Relaxed structures: InGa2AlSb4

In InGa2AlSb4, a fraction x of the Sb atoms was replaced by As. Every composition used one cell of 8 atoms with 4 of these sites, and the atoms and the lattice relaxed.

InGa2AlSb4 (Cm), relaxed in r2SCAN (VASP):
{"group": "Cm", "cell": {"a": 14.653, "b": 4.416, "c": 7.666, "beta": 99.96}, "sites": [["Al", "2a", 0.4979, 0, 0.4957], ["Ga", "2a", 0.0017, 0, 0.006], ["Ga", "2a", 0.2496, 0.5, 0.2484], ["In", "2a", 0.2511, 0, 0.7507], ["Sb", "2a", 0.1826, 0.5, 0.5465], ["Sb", "2a", 0.186, 0, 0.0742], ["Sb", "2a", 0.4345, 0.5, 0.3112], ["Sb", "2a", 0.4466, 0, 0.8173]]}

InGa2AlSb4 (Cm), relaxed in LDA (GPAW):
{"group": "Cm", "cell": {"a": 14.419, "b": 4.348, "c": 7.543, "beta": 99.99}, "sites": [["Al", "2a", 0.4978, 0, 0.4955], ["Ga", "2a", 0.0014, 0, 0.0056], ["Ga", "2a", 0.2496, 0.5, 0.2484], ["In", "2a", 0.2511, 0, 0.7512], ["Sb", "2a", 0.1831, 0.5, 0.5475], ["Sb", "2a", 0.186, 0, 0.0739], ["Sb", "2a", 0.4346, 0.5, 0.3106], ["Sb", "2a", 0.4463, 0, 0.8173]]}

InGa2AlSb3As (Cm), relaxed in r2SCAN (VASP):
{"group": "Cm", "cell": {"a": 14.427, "b": 4.336, "c": 7.509, "beta": 99.97}, "sites": [["Al", "2a", 0.0052, 0.5, 0.4892], ["As", "2a", 0.0521, 0.5, 0.1831], ["Ga", "2a", 0.0018, 0, 0.0091], ["Ga", "2a", 0.2537, 0, 0.7512], ["In", "2a", 0.2381, 0.5, 0.2482], ["Sb", "2a", 0.0666, 0, 0.6893], ["Sb", "2a", 0.3151, 0.5, 0.9326], ["Sb", "2a", 0.3175, 0, 0.4474]]}

InGa2AlSb3As (Cm), relaxed in LDA (GPAW):
{"group": "Cm", "cell": {"a": 14.21, "b": 4.275, "c": 7.402, "beta": 99.96}, "sites": [["Al", "2a", 0.005, 0.5, 0.4896], ["As", "2a", 0.0525, 0.5, 0.1823], ["Ga", "2a", 0.0022, 0, 0.0087], ["Ga", "2a", 0.2533, 0, 0.7517], ["In", "2a", 0.2383, 0.5, 0.2479], ["Sb", "2a", 0.0662, 0, 0.6897], ["Sb", "2a", 0.3154, 0.5, 0.9332], ["Sb", "2a", 0.3171, 0, 0.447]]}

InGa2AlSb2As2 (Cm), relaxed in r2SCAN (VASP):
{"group": "Cm", "cell": {"a": 14.103, "b": 4.26, "c": 7.364, "beta": 99.85}, "sites": [["Al", "2a", 0.4939, 0, 0.4885], ["As", "2a", 0.0538, 0.5, 0.1899], ["As", "2a", 0.3165, 0, 0.4462], ["Ga", "2a", 0.0055, 0, 0.0111], ["Ga", "2a", 0.2556, 0, 0.7369], ["In", "2a", 0.2442, 0.5, 0.2625], ["Sb", "2a", 0.0646, 0, 0.6844], ["Sb", "2a", 0.3159, 0.5, 0.9305]]}

InGa2AlSb2As2 (Cm), relaxed in LDA (GPAW):
{"group": "Cm", "cell": {"a": 13.919, "b": 4.206, "c": 7.272, "beta": 99.89}, "sites": [["Al", "2a", 0.0057, 0.5, 0.5112], ["As", "2a", 0.1841, 0.5, 0.5548], ["As", "2a", 0.4457, 0, 0.8109], ["Ga", "2a", 0.2448, 0.5, 0.2616], ["Ga", "2a", 0.4945, 0.5, 0.9897], ["In", "2a", 0.2557, 0, 0.738], ["Sb", "2a", 0.1841, 0, 0.0685], ["Sb", "2a", 0.4355, 0.5, 0.3152]]}

InGa2AlSbAs3 (Cm), relaxed in r2SCAN (VASP):
{"group": "Cm", "cell": {"a": 13.818, "b": 4.171, "c": 7.227, "beta": 99.84}, "sites": [["Al", "2a", 0.5, 0, 0.4957], ["As", "2a", 0.1808, 0.5, 0.5452], ["As", "2a", 0.437, 0.5, 0.3187], ["As", "2a", 0.4456, 0, 0.8112], ["Ga", "2a", 0.2555, 0.5, 0.2651], ["Ga", "2a", 0.4926, 0.5, 0.0032], ["In", "2a", 0.2524, 0, 0.7362], ["Sb", "2a", 0.186, 0, 0.0748]]}

InGa2AlSbAs3 (Cm), relaxed in LDA (GPAW):
{"group": "Cm", "cell": {"a": 13.665, "b": 4.126, "c": 7.148, "beta": 99.9}, "sites": [["Al", "2a", 0.4998, 0, 0.4956], ["As", "2a", 0.1814, 0.5, 0.5472], ["As", "2a", 0.4373, 0.5, 0.318], ["As", "2a", 0.4452, 0, 0.8112], ["Ga", "2a", 0.2552, 0.5, 0.2641], ["Ga", "2a", 0.4928, 0.5, 0.0027], ["In", "2a", 0.2525, 0, 0.7372], ["Sb", "2a", 0.1858, 0, 0.074]]}

InGa2AlAs4 (Cm), relaxed in r2SCAN (VASP):
{"group": "Cm", "cell": {"a": 13.547, "b": 4.08, "c": 7.089, "beta": 99.95}, "sites": [["Al", "2a", 0.4975, 0, 0.4949], ["As", "2a", 0.1806, 0.5, 0.5441], ["As", "2a", 0.1862, 0, 0.0763], ["As", "2a", 0.4348, 0.5, 0.3124], ["As", "2a", 0.448, 0, 0.8161], ["Ga", "2a", 0.0021, 0, 0.0062], ["Ga", "2a", 0.2497, 0.5, 0.2497], ["In", "2a", 0.2509, 0, 0.7504]]}

InGa2AlAs4 (Cm), relaxed in LDA (GPAW):
{"group": "Cm", "cell": {"a": 13.424, "b": 4.046, "c": 7.023, "beta": 99.98}, "sites": [["Al", "2a", 0.4976, 0, 0.4951], ["As", "2a", 0.1812, 0.5, 0.5459], ["As", "2a", 0.1863, 0, 0.075], ["As", "2a", 0.4351, 0.5, 0.3125], ["As", "2a", 0.4472, 0, 0.8158], ["Ga", "2a", 0.0017, 0, 0.0058], ["Ga", "2a", 0.2499, 0.5, 0.2495], ["In", "2a", 0.251, 0, 0.7505]]}
